Relaxed structures: Co3CuAl2

In Co3CuAl2, a fraction x of the Cu atoms was replaced by Ru. Every composition used one cell of 12 atoms with 2 of these sites, and the atoms and the lattice relaxed.

Co3CuAl2 (P4mm), spin-polarized, relaxed in BEEF-vdW (VASP):
{"group": "P4mm", "cell": {"a": 2.839, "c": 8.867}, "sites": [["Al", "1a", 0, 0, 0.5033], ["Al", "1b", 0.5, 0.5, 0.0052], ["Co", "1a", 0, 0, 0.1733], ["Co", "1b", 0.5, 0.5, 0.3311], ["Co", "1b", 0.5, 0.5, 0.6574], ["Cu", "1a", 0, 0, 0.8297]]}

Co3CuAl2 (P4mm), spin-polarized, relaxed in r2SCAN (our DFT code):
{"group": "P4mm", "cell": {"a": 2.843, "c": 8.608}, "sites": [["Al", "1a", 0, 0, 0.0015], ["Al", "1b", 0.5, 0.5, 0.5051], ["Co", "1a", 0, 0, 0.3273], ["Co", "1a", 0, 0, 0.6604], ["Co", "1b", 0.5, 0.5, 0.1753], ["Cu", "1b", 0.5, 0.5, 0.8303]]}

Co6CuRuAl4 (I4mm), spin-polarized, relaxed in BEEF-vdW (VASP):
{"group": "I4mm", "cell": {"a": 3.988, "c": 18.309}, "sites": [["Al", "2a", 0, 0, 0.2485], ["Al", "2a", 0, 0, 0.7483], ["Al", "4b", 0, 0.5, 0.0053], ["Co", "2a", 0, 0, 0.0918], ["Co", "2a", 0, 0, 0.5864], ["Co", "4b", 0, 0.5, 0.1656], ["Co", "4b", 0, 0.5, 0.3267], ["Cu", "2a", 0, 0, 0.9135], ["Ru", "2a", 0, 0, 0.4165]]}

Co6CuRuAl4 (I4mm), spin-polarized, relaxed in r2SCAN (our DFT code) (doubtful):
{"group": "I4mm", "cell": {"a": 4.064, "c": 17.446}, "sites": [["Al", "2a", 0, 0, 0.2479], ["Al", "2a", 0, 0, 0.7477], ["Al", "4b", 0, 0.5, 0.0049], ["Co", "2a", 0, 0, 0.0922], ["Co", "2a", 0, 0, 0.587], ["Co", "4b", 0, 0.5, 0.1626], ["Co", "4b", 0, 0.5, 0.3302], ["Cu", "2a", 0, 0, 0.9165], ["Ru", "2a", 0, 0, 0.4133]]}

Co6CuRuAl4 (I4mm), spin-polarized, relaxed in HSE06 (our DFT code) (doubtful):
{"group": "I4mm", "cell": {"a": 4.14, "c": 17.436}, "sites": [["Al", "2a", 0, 0, 0.2459], ["Al", "2a", 0, 0, 0.7455], ["Al", "4b", 0, 0.5, 0.0055], ["Co", "2a", 0, 0, 0.093], ["Co", "2a", 0, 0, 0.5856], ["Co", "4b", 0, 0.5, 0.1623], ["Co", "4b", 0, 0.5, 0.3326], ["Cu", "2a", 0, 0, 0.9172], ["Ru", "2a", 0, 0, 0.412]]}

Co3RuAl2 (P4mm), spin-polarized, relaxed in PBEsol (our DFT code):
{"group": "P4mm", "cell": {"a": 2.829, "c": 8.852}, "sites": [["Al", "1a", 0, 0, 0.013], ["Al", "1b", 0.5, 0.5, 0.4934], ["Co", "1a", 0, 0, 0.3297], ["Co", "1a", 0, 0, 0.6563], ["Co", "1b", 0.5, 0.5, 0.1772], ["Ru", "1b", 0.5, 0.5, 0.8304]]}

Co3RuAl2 (P4mm), spin-polarized, relaxed in BEEF-vdW (VASP):
{"group": "P4mm", "cell": {"a": 2.874, "c": 8.948}, "sites": [["Al", "1a", 0, 0, 0.0122], ["Al", "1b", 0.5, 0.5, 0.4939], ["Co", "1a", 0, 0, 0.3297], ["Co", "1a", 0, 0, 0.6557], ["Co", "1b", 0.5, 0.5, 0.1767], ["Ru", "1b", 0.5, 0.5, 0.8318]]}

Co3RuAl2 (P4mm), spin-polarized, relaxed in r2SCAN (our DFT code):
{"group": "P4mm", "cell": {"a": 2.867, "c": 8.816}, "sites": [["Al", "1a", 0, 0, 0.0106], ["Al", "1b", 0.5, 0.5, 0.4947], ["Co", "1a", 0, 0, 0.3254], ["Co", "1a", 0, 0, 0.6574], ["Co", "1b", 0.5, 0.5, 0.1807], ["Ru", "1b", 0.5, 0.5, 0.8312]]}

Co3RuAl2 (P4mm), spin-polarized, relaxed in HSE06 (our DFT code) (doubtful):
{"group": "P4mm", "cell": {"a": 2.948, "c": 8.731}, "sites": [["Al", "1a", 0, 0, 0.4908], ["Al", "1b", 0.5, 0.5, 0.0105], ["Co", "1a", 0, 0, 0.1766], ["Co", "1b", 0.5, 0.5, 0.3245], ["Co", "1b", 0.5, 0.5, 0.6675], ["Ru", "1a", 0, 0, 0.83]]}
